Relaxed structures: In2AlAsSb2

The amount of Se in strained In2AlAsSb2 was varied, by putting it in place of one Sb atom (next to 4 In) in cells of 30 and 12 atoms. In each cell the atoms and the lattice normal to the strained plane relaxed.

In2AlAsSb2 (Imm2), under -4.5% of biaxial strain in the (001) plane ({001} on the underlying tetragonal axes), relaxed in PBE+D3 (CP2K):
{"group": "Imm2", "cell": {"a": 4.27, "b": 4.308, "c": 19.654}, "sites": [["Al", "2a", 0, 0, 0.6594], ["As", "2b", 0, 0.5, 0.0912], ["In", "2a", 0, 0, 0.0113], ["In", "2a", 0, 0, 0.3299], ["Sb", "2b", 0, 0.5, 0.4199], ["Sb", "2b", 0, 0.5, 0.7382]]}

Se substituting for Sb (next to 4 In) in In2AlAsSb2 (Imm2), under -4.5% of biaxial strain in the (001) plane ({001} on the underlying tetragonal axes), 10% Se, relaxed in PBE (VASP):
30
Lattice="-8.5405 4.3083 0 -4.2703 -8.6166 0 6.4054 2.1541 9.9665" pbc="T T T"
Sb -10.608 -4.353 1.621
Se -6.405 -4.308 1.572
Sb -2.203 -4.264 1.621
Sb -6.444 -0.079 1.583
Sb -2.096 0.079 1.583
In -2.135 -6.462 3.367
In -6.412 -2.225 3.384
In -2.137 -2.074 3.394
In -6.403 2.074 3.394
In -2.129 2.225 3.384
Sb -8.557 -2.193 5.207
Sb -4.272 -2.164 5.216
Sb 0 -2.154 5.209
Sb -4.269 2.164 5.216
Sb 0.017 2.193 5.207
Al -4.253 -4.298 6.819
Al 0.015 -4.324 6.766
Al -4.27 0 6.788
Al -0.015 0.016 6.766
Al -4.287 4.298 6.819
As 2.131 -4.306 8.15
As -2.131 -0.002 8.15
As -2.098 -4.324 8.157
As 2.098 0.016 8.157
As -2.135 4.308 8.156
In -6.339 -2.154 9.743
In -2.097 -2.162 9.738
In 2.097 -2.147 9.738
In -2.202 2.154 9.743
In 2.135 2.154 9.766

Se substituting for Sb (next to 4 In) in In2AlAsSb2 (Imm2), under -4.5% of biaxial strain in the (001) plane ({001} on the underlying tetragonal axes), 10% Se, relaxed in PBE+D3 (CP2K):
30
Lattice="-8.5405 4.3083 0 -4.2703 -8.6166 0 6.4054 2.1541 9.8708" pbc="T T T"
Sb -10.596 -4.355 1.604
Se -6.405 -4.308 1.554
Sb -2.215 -4.261 1.604
Sb -6.448 -0.091 1.565
Sb -2.093 0.091 1.565
In -2.135 -6.462 3.334
In -6.411 -2.236 3.357
In -2.138 -2.066 3.359
In -6.403 2.066 3.359
In -2.129 2.236 3.357
Sb -8.558 -2.194 5.161
Sb -4.271 -2.165 5.171
Sb 0 -2.154 5.161
Sb -4.27 2.165 5.171
Sb 0.017 2.194 5.161
Al 0.015 -4.324 6.7
Al -4.27 0 6.722
Al -0.015 0.016 6.7
Al -4.253 -4.298 6.757
Al -4.288 4.298 6.757
As -2.097 -4.325 8.079
As 2.131 -4.307 8.07
As -2.131 -0.001 8.07
As 2.097 0.017 8.079
As -2.135 4.308 8.081
In -6.331 -2.152 9.649
In -2.088 -2.16 9.636
In 2.088 -2.148 9.636
In -2.21 2.152 9.649
In 2.135 2.154 9.673

Se substituting for Sb (next to 4 In) in In2AlAsSb2 (Imm2), under -4.5% of biaxial strain in the (001) plane ({001} on the underlying tetragonal axes), 25% Se, relaxed in PBE (VASP):
12
Lattice="-4.2703 -4.3083 0 -4.2703 4.3083 0 2.1351 2.1541 -9.972" pbc="T T T"
Se -4.27 2.154 -8.427
Sb 0 2.154 -8.34
In -4.283 0.073 -6.59
In -4.257 4.235 -6.59
Sb -2.135 0 -4.768
Sb -6.405 0 -4.737
Al -2.16 -2.141 -3.174
Al -2.11 2.141 -3.174
As -4.27 -2.154 -1.79
As -4.27 2.154 -1.834
In -4.286 0.017 -0.218
In -4.254 4.292 -0.218

Se substituting for Sb (next to 4 In) in In2AlAsSb2 (Imm2), under -4.5% of biaxial strain in the (001) plane ({001} on the underlying tetragonal axes), 25% Se, relaxed in PBE+D3 (CP2K):
12
Lattice="-4.2703 -4.3083 0 -4.2703 4.3083 0 2.1351 2.1541 -9.8634" pbc="T T T"
Se -4.27 2.154 -8.338
Sb 0 2.154 -8.249
In -4.283 0.077 -6.519
In -4.258 4.232 -6.519
Sb -6.405 0 -4.685
Sb -2.135 0 -4.715
Al -2.163 -2.142 -3.139
Al -2.107 2.142 -3.139
As -4.27 -2.154 -1.765
As -4.27 2.154 -1.815
In -4.287 0.019 -0.217
In -4.253 4.289 -0.217
